Relaxed structures: LiCaCl3

Shear strain was applied to LiCaCl3 between [001] and [010]. The strain is the decrease of the right angle between them, in hundredths of a radian. Indices refer to the conventional cell of the ordered crystal (Cmc21). Only the atoms relaxed in the strained cells.

LiCaCl3 (Cmc21), relaxed in HSE06+D3 (VASP):
{"group": "Cmc2_1", "cell": {"a": 4.757, "b": 14.859, "c": 6.36}, "sites": [["Ca", "4a", 0, 0.3622, 0.0111], ["Cl", "4a", 0, 0.0917, 0.3182], ["Cl", "4a", 0, 0.2167, 0.7459], ["Cl", "4a", 0, 0.4411, 0.401], ["Li", "4a", 0, 0.0784, 0.9505]]}

LiCaCl3 (Cmc21), relaxed in rev-vdW-DF2 (Quantum ESPRESSO):
{"group": "Cmc2_1", "cell": {"a": 4.813, "b": 14.592, "c": 6.348}, "sites": [["Ca", "4a", 0, 0.3641, 0.0111], ["Cl", "4a", 0, 0.0906, 0.3179], ["Cl", "4a", 0, 0.2178, 0.7416], ["Cl", "4a", 0, 0.4396, 0.4091], ["Li", "4a", 0, 0.0772, 0.9471]]}

LiCaCl3 (Cmc21), relaxed in r2SCAN+D3(BJ) (VASP):
{"group": "Cmc2_1", "cell": {"a": 4.797, "b": 14.436, "c": 6.332}, "sites": [["Ca", "4a", 0, 0.3637, 0.0126], ["Cl", "4a", 0, 0.0913, 0.3135], ["Cl", "4a", 0, 0.2159, 0.7419], ["Cl", "4a", 0, 0.4396, 0.413], ["Li", "4a", 0, 0.074, 0.9456]]}

LiCaCl3 (Cmc21), relaxed in LDA (SIESTA):
{"group": "Cmc2_1", "cell": {"a": 4.734, "b": 13.782, "c": 6.239}, "sites": [["Ca", "4a", 0, 0.3635, 0.4827], ["Cl", "4a", 0, 0.0927, 0.1881], ["Cl", "4a", 0, 0.2168, 0.7684], ["Cl", "4a", 0, 0.4375, 0.0759], ["Li", "4a", 0, 0.0732, 0.5582]]}

LiCaCl3 (Cmc21), +1.12% shear strain between [001] and [010], relaxed in HSE06+D3 (VASP):
{"group": "Cm", "cell": {"a": 14.824, "b": 4.766, "c": 6.358, "beta": 90.64}, "sites": [["Ca", "2a", 0.138, 0.5, 0.5107], ["Ca", "2a", 0.363, 0, 0.0109], ["Cl", "2a", 0.0595, 0.5, 0.9011], ["Cl", "2a", 0.0907, 0, 0.3176], ["Cl", "2a", 0.2164, 0, 0.7457], ["Cl", "2a", 0.283, 0.5, 0.2452], ["Cl", "2a", 0.408, 0.5, 0.8186], ["Cl", "2a", 0.4411, 0, 0.4031], ["Li", "2a", 0.0783, 0, 0.9498], ["Li", "2a", 0.4218, 0.5, 0.451]]}

LiCaCl3 (Cmc21), +1.12% shear strain between [001] and [010], relaxed in rev-vdW-DF2 (Quantum ESPRESSO):
{"group": "Cm", "cell": {"a": 14.592, "b": 4.813, "c": 6.348, "beta": 90.64}, "sites": [["Ca", "2a", 0.1365, 0.5, 0.5109], ["Ca", "2a", 0.3648, 0, 0.0112], ["Cl", "2a", 0.0607, 0.5, 0.9081], ["Cl", "2a", 0.09, 0, 0.3173], ["Cl", "2a", 0.2176, 0, 0.7419], ["Cl", "2a", 0.2819, 0.5, 0.2413], ["Cl", "2a", 0.4087, 0.5, 0.8184], ["Cl", "2a", 0.4399, 0, 0.4101], ["Li", "2a", 0.0772, 0, 0.9464], ["Li", "2a", 0.4228, 0.5, 0.4477]]}

LiCaCl3 (Cmc21), +1.12% shear strain between [001] and [010], relaxed in r2SCAN+D3(BJ) (VASP):
{"group": "Cm", "cell": {"a": 14.459, "b": 4.799, "c": 6.321, "beta": 90.64}, "sites": [["Ca", "2a", 0.1365, 0.5, 0.5119], ["Ca", "2a", 0.3644, 0, 0.0124], ["Cl", "2a", 0.0609, 0.5, 0.9125], ["Cl", "2a", 0.0898, 0, 0.3136], ["Cl", "2a", 0.2159, 0, 0.7416], ["Cl", "2a", 0.2835, 0.5, 0.2413], ["Cl", "2a", 0.4086, 0.5, 0.8145], ["Cl", "2a", 0.4394, 0, 0.4144], ["Li", "2a", 0.0751, 0, 0.9447], ["Li", "2a", 0.4258, 0.5, 0.4465]]}

LiCaCl3 (Cmc21), +1.12% shear strain between [001] and [010], relaxed in LDA (SIESTA):
{"group": "Cm", "cell": {"a": 13.797, "b": 4.734, "c": 6.233, "beta": 90.64}, "sites": [["Ca", "2a", 0.137, 0.5, 0.5167], ["Ca", "2a", 0.3645, 0, 0.0178], ["Cl", "2a", 0.0628, 0.5, 0.9231], ["Cl", "2a", 0.0915, 0, 0.3117], ["Cl", "2a", 0.2169, 0, 0.732], ["Cl", "2a", 0.2827, 0.5, 0.2308], ["Cl", "2a", 0.4068, 0.5, 0.8128], ["Cl", "2a", 0.4377, 0, 0.4259], ["Li", "2a", 0.0737, 0, 0.9403], ["Li", "2a", 0.4263, 0.5, 0.4423]]}

LiCaCl3 (Cmc21), +2.25% shear strain between [001] and [010], relaxed in HSE06+D3 (VASP):
{"group": "Cm", "cell": {"a": 14.824, "b": 4.766, "c": 6.358, "beta": 91.29}, "sites": [["Ca", "2a", 0.1384, 0.5, 0.5108], ["Ca", "2a", 0.3633, 0, 0.0116], ["Cl", "2a", 0.0598, 0.5, 0.9005], ["Cl", "2a", 0.0902, 0, 0.3168], ["Cl", "2a", 0.2159, 0, 0.7464], ["Cl", "2a", 0.283, 0.5, 0.2456], ["Cl", "2a", 0.4076, 0.5, 0.8192], ["Cl", "2a", 0.4415, 0, 0.4044], ["Li", "2a", 0.078, 0, 0.9478], ["Li", "2a", 0.4223, 0.5, 0.4504]]}

LiCaCl3 (Cmc21), +2.25% shear strain between [001] and [010], relaxed in rev-vdW-DF2 (Quantum ESPRESSO):
{"group": "Cm", "cell": {"a": 14.593, "b": 4.813, "c": 6.348, "beta": 91.29}, "sites": [["Ca", "2a", 0.137, 0.5, 0.5107], ["Ca", "2a", 0.3654, 0, 0.0113], ["Cl", "2a", 0.0611, 0.5, 0.9072], ["Cl", "2a", 0.0893, 0, 0.3167], ["Cl", "2a", 0.2173, 0, 0.7423], ["Cl", "2a", 0.2816, 0.5, 0.2409], ["Cl", "2a", 0.4081, 0.5, 0.8189], ["Cl", "2a", 0.4401, 0, 0.4112], ["Li", "2a", 0.0773, 0, 0.9458], ["Li", "2a", 0.4228, 0.5, 0.4484]]}

LiCaCl3 (Cmc21), +2.25% shear strain between [001] and [010], relaxed in r2SCAN+D3(BJ) (VASP):
{"group": "Cm", "cell": {"a": 14.46, "b": 4.799, "c": 6.322, "beta": 91.29}, "sites": [["Ca", "2a", 0.1366, 0.5, 0.5112], ["Ca", "2a", 0.366, 0, 0.0119], ["Cl", "2a", 0.0622, 0.5, 0.912], ["Cl", "2a", 0.0881, 0, 0.3141], ["Cl", "2a", 0.2166, 0, 0.7412], ["Cl", "2a", 0.2823, 0.5, 0.2396], ["Cl", "2a", 0.409, 0.5, 0.816], ["Cl", "2a", 0.439, 0, 0.4162], ["Li", "2a", 0.0771, 0, 0.9443], ["Li", "2a", 0.4232, 0.5, 0.4469]]}

LiCaCl3 (Cmc21), +2.25% shear strain between [001] and [010], relaxed in LDA (SIESTA):
{"group": "Cm", "cell": {"a": 13.797, "b": 4.734, "c": 6.233, "beta": 91.29}, "sites": [["Ca", "2a", 0.1376, 0.5, 0.5158], ["Ca", "2a", 0.3657, 0, 0.018], ["Cl", "2a", 0.0636, 0.5, 0.9216], ["Cl", "2a", 0.0899, 0, 0.3117], ["Cl", "2a", 0.217, 0, 0.7322], ["Cl", "2a", 0.2821, 0.5, 0.2296], ["Cl", "2a", 0.4065, 0.5, 0.814], ["Cl", "2a", 0.4376, 0, 0.4274], ["Li", "2a", 0.0746, 0, 0.9394], ["Li", "2a", 0.4253, 0.5, 0.4437]]}

LiCaCl3 (Cmc21), +3.38% shear strain between [001] and [010], relaxed in HSE06+D3 (VASP):
{"group": "Cm", "cell": {"a": 14.826, "b": 4.766, "c": 6.359, "beta": 91.94}, "sites": [["Ca", "2a", 0.1387, 0.5, 0.5098], ["Ca", "2a", 0.3639, 0, 0.0116], ["Cl", "2a", 0.0604, 0.5, 0.8991], ["Cl", "2a", 0.0896, 0, 0.3156], ["Cl", "2a", 0.216, 0, 0.7458], ["Cl", "2a", 0.2826, 0.5, 0.2448], ["Cl", "2a", 0.4072, 0.5, 0.8203], ["Cl", "2a", 0.4417, 0, 0.4057], ["Li", "2a", 0.0783, 0, 0.9477], ["Li", "2a", 0.4215, 0.5, 0.4531]]}

LiCaCl3 (Cmc21), +3.38% shear strain between [001] and [010], relaxed in rev-vdW-DF2 (Quantum ESPRESSO):
{"group": "Cm", "cell": {"a": 14.594, "b": 4.813, "c": 6.349, "beta": 91.94}, "sites": [["Ca", "2a", 0.1376, 0.5, 0.5105], ["Ca", "2a", 0.3661, 0, 0.0113], ["Cl", "2a", 0.0614, 0.5, 0.9063], ["Cl", "2a", 0.0885, 0, 0.3161], ["Cl", "2a", 0.217, 0, 0.7427], ["Cl", "2a", 0.2813, 0.5, 0.2406], ["Cl", "2a", 0.4075, 0.5, 0.8193], ["Cl", "2a", 0.4404, 0, 0.4123], ["Li", "2a", 0.0774, 0, 0.9452], ["Li", "2a", 0.4228, 0.5, 0.4491]]}

LiCaCl3 (Cmc21), +3.38% shear strain between [001] and [010], relaxed in r2SCAN+D3(BJ) (VASP):
{"group": "Cm", "cell": {"a": 14.461, "b": 4.799, "c": 6.322, "beta": 91.94}, "sites": [["Ca", "2a", 0.1381, 0.5, 0.5119], ["Ca", "2a", 0.3657, 0, 0.0125], ["Cl", "2a", 0.0613, 0.5, 0.9104], ["Cl", "2a", 0.0889, 0, 0.3126], ["Cl", "2a", 0.215, 0, 0.7435], ["Cl", "2a", 0.2832, 0.5, 0.2407], ["Cl", "2a", 0.4069, 0.5, 0.8147], ["Cl", "2a", 0.4405, 0, 0.416], ["Li", "2a", 0.0742, 0, 0.9442], ["Li", "2a", 0.4261, 0.5, 0.447]]}

LiCaCl3 (Cmc21), +3.38% shear strain between [001] and [010], relaxed in LDA (SIESTA):
{"group": "Cm", "cell": {"a": 13.798, "b": 4.734, "c": 6.234, "beta": 91.94}, "sites": [["Ca", "2a", 0.1387, 0.5, 0.5156], ["Ca", "2a", 0.3661, 0, 0.0188], ["Cl", "2a", 0.0632, 0.5, 0.9203], ["Cl", "2a", 0.0899, 0, 0.3102], ["Cl", "2a", 0.2161, 0, 0.7337], ["Cl", "2a", 0.2824, 0.5, 0.23], ["Cl", "2a", 0.4048, 0.5, 0.8135], ["Cl", "2a", 0.4384, 0, 0.4287], ["Li", "2a", 0.0736, 0, 0.9381], ["Li", "2a", 0.4267, 0.5, 0.4446]]}
